Relaxed structures: Hg2NbF6

One point defect at a time was put into Hg2NbF6: F vacancy; Hg vacancy; Nb-on-Hg antisite. The perfect cell has 27 atoms. Its lattice was held, and the atoms relaxed.

A neutral F vacancy in Hg2NbF6 (P-31m), 27-atom cell, relaxed in r2SCAN:
26
Lattice="4.9812 0 7.0001 -2.4906 4.3138 7.0001 -2.4906 -4.3138 7.0001" pbc="T T T"
Nb -0.794 0.293 3.763
F 0.263 -0.929 4.772
F -1.681 0.522 5.422
Hg 1.988 -1.209 7.012
Hg -0.101 2.674 7.025
F -0.116 -0.607 8.94
F 4.295 0.758 8.918
F -0.377 1.804 9.912
F 3.678 -1.362 10.03
F 2.046 0.531 10.212
Nb 0.121 0.152 10.666
F -1.64 -3.119 10.834
F -3.829 -1.883 10.863
F 0.823 -1.493 11.301
F -1.565 -0.294 11.303
F 1.258 3.621 11.397
F -4.054 0.702 11.706
F 0.496 0.942 12.35
Hg -0.114 -2.816 13.536
Hg 2.433 -1.682 13.92
Hg -2.533 1.188 14.056
Hg 2.171 2.483 14.321
F -0.479 -1.392 15.907
F 1.698 0.158 16.152
F -0.782 1.158 16.46
Nb 0.187 -0.22 17.241

A neutral F vacancy in Hg2NbF6 (P-31m), 27-atom cell, relaxed in PBEsol:
26
Lattice="4.9955 0 6.9538 -2.4978 4.3262 6.9538 -2.4978 -4.3262 6.9538" pbc="T T T"
F -0.657 0.829 1.972
Nb -0.823 0.294 3.794
F 0.226 -0.954 4.772
F -1.705 0.505 5.458
Hg 2.026 -1.274 6.965
Hg -0.063 2.769 6.963
F -0.059 -0.604 8.868
F 3.715 -1.334 9.929
F -0.361 1.789 9.86
F 2.067 0.513 10.186
Nb 0.132 0.136 10.603
F -3.89 -1.887 10.849
F -1.696 -3.11 10.904
F 0.812 -1.525 11.223
F -1.564 -0.306 11.206
F 1.262 3.716 11.31
F -4.015 0.72 11.556
F 0.499 0.914 12.293
Hg -0.176 -2.882 13.452
Hg 2.383 -1.817 13.762
Hg -2.581 1.266 13.932
Hg 2.227 2.686 14.155
F -0.511 -1.441 15.81
F 1.694 0.065 15.965
F -0.739 1.148 16.282
Nb 0.2 -0.238 17.091

A neutral Hg vacancy in Hg2NbF6 (P-31m), 27-atom cell, relaxed in r2SCAN:
{"group": "R3", "cell": {"a": 8.628, "c": 21.0}, "sites": [["F", "9b", 0.082, 0.5463, 0.2248], ["F", "9b", 0.0886, 0.8532, 0.2229], ["F", "9b", 0.1051, 0.8898, 0.8734], ["F", "9b", 0.1934, 0.7479, 0.7773], ["F", "9b", 0.1952, 0.7811, 0.4367], ["F", "9b", 0.2152, 0.1087, 0.4537], ["Hg", "3a", 0, 0, 0.0192], ["Hg", "3a", 0, 0, 0.3555], ["Hg", "9b", 0.0587, 0.3368, 0.9796], ["Nb", "9b", 0.0014, 0.6549, 0.1644]]}

A neutral Hg vacancy in Hg2NbF6 (P-31m), 27-atom cell, relaxed in PBEsol:
{"group": "R3", "cell": {"a": 8.652, "c": 20.861}, "sites": [["F", "9b", 0.0804, 0.5445, 0.8928], ["F", "9b", 0.0897, 0.8516, 0.891], ["F", "9b", 0.1047, 0.8886, 0.5407], ["F", "9b", 0.191, 0.7454, 0.4445], ["F", "9b", 0.1947, 0.7816, 0.104], ["F", "9b", 0.2138, 0.1085, 0.1209], ["Hg", "3a", 0, 0, 0.0222], ["Hg", "3a", 0, 0, 0.688], ["Hg", "9b", 0.065, 0.3359, 0.6471], ["Nb", "9b", 0.0028, 0.6546, 0.8321]]}

A neutral Nb-on-Hg antisite in Hg2NbF6 (P-31m), 27-atom cell, relaxed in r2SCAN:
{"group": "R32", "cell": {"a": 8.628, "c": 21.0}, "sites": [["F", "18f", 0.0668, 0.8569, 0.3998], ["F", "18f", 0.0853, 0.8738, 0.7171], ["F", "18f", 0.0977, 0.8767, 0.0485], ["Hg", "6c", 0, 0, 0.164], ["Hg", "9e", 0, 0.3317, 0.5], ["Nb", "3b", 0, 0, 0.5], ["Nb", "9d", 0, 0.6666, 0]]}
